Computed properties of Mg2Pb2SeTe3 (Fmm2)

This crystal was built from Mg2Cd2SeTe3 (Fmm2; itself made from CdTe by substitution) by replacing Cd by Pb.

How was it computed?
Structure relaxed by r2SCAN in the program VASP. Also run on that structure: the hybrid PBE0@PBE (GPAW). Relaxed separately: PBEsol (VASP) and the machine-learned potential PET-OMAD-S.

Computing times, on virtual CPUs of a shared server
Method | k-points | One run
r2SCAN (VASP) | 7×7×7 | not given
r2SCAN (GPAW) | 7×7×7 | 13 min on 8 CPUs
PBEsol (VASP) | 7×7×7 | not given
GLLB-SC (GPAW) | 7×7×7 | 3.8 min on 4 CPUs
PBE0@PBE (GPAW) | 4×4×4 | 5.6 min on 8 CPUs
PET-OMAD-S | n/a | under 1 s on 1 CPU
One run is the wall time to compute the 8-atom cell from scratch, at fixed geometry with those k-points, plus any analysis of its bands, orbitals and charges, which differs between methods.

A machine-learned potential finds that this structure, once disturbed, distorts and gains at least 48 meV per atom. Spin-orbit coupling is left out of the properties listed below, though the crystal holds Pb and Te.

Where are the atoms?
The crystal is orthorhombic, Fmm2 (No. 42), with a = 9.156 Å, b = 9.594 Å, c = 13.891 Å. Its sites are Mg 8d (0.238, 0, 0.4966); Se 4a (0, 0, 0.4011); Pb 8c (0, 0.234, 0.2562); Te 8b (1/4, 1/4, 0.1040), 4a (0, 0, 0.8852). Mg has 1 Se at 2.55 and 3 Te at 2.83 to 2.85 Å.

What does the calculation predict?
Property | r2SCAN | PBE0@PBE | PBEsol | PET-OMAD-S
Band gap (eV) | 1.02 | 1.88 | 0.66 | n/a
Formation energy (eV/atom) | −0.700 | n/a | −0.498 | −0.498
Volume per atom (Å³) | 38.13 | n/a | 37.42 | 37.48
Harmonic-mean electron mass (m_e) | 0.424 | n/a | n/a | n/a

In r2SCAN the gap is indirect; the valence edge is mainly Te p and Se p.

What is known of its stability?
At 0 K, PET-OMAD-S finds it unstable against strain.